ScAlP (P-62m)

ScAlP was derived from ScIrP (P-62m) by replacing Ir by Al.

Method
Structure relaxed by PBE in the program Quantum ESPRESSO. Relaxed separately: the machine-learned potential MACE-MPA-0.

Computing times, on virtual CPUs of a shared server
Method | k-points | One run
PBE (Quantum ESPRESSO) | 6×6×8 | 1.9 min on 4 CPUs
MACE-MPA-0 | n/a | under 1 s on 1 CPU
One run is the wall time to compute the 9-atom cell from scratch, at fixed geometry with those k-points, plus any analysis of its bands, orbitals and charges, which differs between methods.

The density of states is a broadened average over interpolated bands, and can be 20% or more from the value at the Fermi level itself. The formation energy's elemental references include orthorhombic P.

Structure
The crystal is hexagonal (P-62m). Its primitive cell in extended XYZ format, in Å:
9
Lattice="-5.9315 0 3.4245 5.9315 0 3.4245 0 3.6778 0" pbc="T T T"
P -1.977 0 3.425
P 1.977 0 3.425
P 0 1.839 0
Sc 2.31 1.839 1.334
Sc 0 1.839 4.181
Sc -2.31 1.839 1.334
Al 4.384 0 2.531
Al 0 0 1.787
Al -4.384 0 2.531

Properties
Property | Method and value
Formation energy (eV/atom) | PBE gives −0.701, MACE-MPA-0 gives −0.717
Volume per atom (Å³) | PBE gives 16.60, MACE-MPA-0 gives 16.43
Bulk modulus (GPa) | MACE-MPA-0 gives 110
Density of states at E_F (states/eV per atom) | PBE gives 0.56

It has no band gap in PBE.

Stability
At 0 K, MACE-MPA-0 finds no imaginary vibration in a supercell of 72 atoms.